Relaxed structures: Mn2AlSb

Films of Mn2AlSb with (001) faces were cut to different thicknesses. Each has the bulk's composition, and bare surfaces. Indices refer to the conventional cell of the ordered crystal (P21). The in-plane lattice was held at the bulk's, and all atoms relaxed.

The (001) surface of Mn2AlSb (P21), 4.9 Å film, spin-polarized, relaxed in PBE:
8
Lattice="4.9924 0 0 0 4.9379 0 0 0 16.9457" pbc="T T F"
Sb 0.712 1.711 6.263
Mn 3.2 1.076 6.806
Al 1.816 4.141 7.852
Mn 4.256 3.145 8.088
Mn 1.76 1.743 8.858
Al 4.313 0.746 9.094
Mn 0.704 3.811 10.14
Sb 3.208 3.176 10.683

The (001) surface of Mn2AlSb (P21), 9.9 Å film, spin-polarized, relaxed in PBE:
16
Lattice="4.9924 0 0 0 4.9379 0 0 0 21.889" pbc="T T F"
Sb 0.416 0.928 6.307
Mn 2.899 1.668 6.745
Al 2.084 4.166 7.899
Mn 4.649 3.253 7.954
Al 4.176 0.818 8.926
Mn 1.691 1.754 8.971
Mn 0.755 4.186 10.233
Sb 3.298 3.274 10.423
Sb 0.802 1.562 11.466
Mn 3.251 0.651 11.656
Mn 4.187 3.083 12.918
Al 1.68 4.019 12.963
Mn 2.153 1.584 13.935
Al 4.581 0.671 13.99
Mn 0.403 3.169 15.144
Sb 2.912 3.909 15.582

The (001) surface of Mn2AlSb (P21), 14.8 Å film, spin-polarized, relaxed in PBE:
24
Lattice="4.9924 0 0 0 4.9379 0 0 0 26.8323" pbc="T T F"
Sb 0.423 0.933 6.3
Mn 2.907 1.629 6.75
Mn 4.639 3.241 7.95
Al 2.079 4.145 7.89
Al 4.178 0.805 8.916
Mn 1.697 1.742 8.973
Mn 0.753 4.193 10.248
Sb 3.29 3.273 10.415
Sb 0.771 1.575 11.441
Mn 3.203 0.674 11.555
Mn 4.292 3.089 12.895
Al 1.721 4.141 12.976
Al 4.218 0.645 13.857
Mn 1.796 1.697 13.937
Mn 0.707 4.112 15.277
Sb 3.267 3.211 15.391
Sb 0.794 1.513 16.417
Mn 3.249 0.593 16.585
Mn 4.193 3.044 17.86
Al 1.682 3.981 17.917
Al 4.575 0.642 18.942
Mn 2.143 1.546 18.883
Mn 0.411 3.157 20.083
Sb 2.919 3.853 20.533
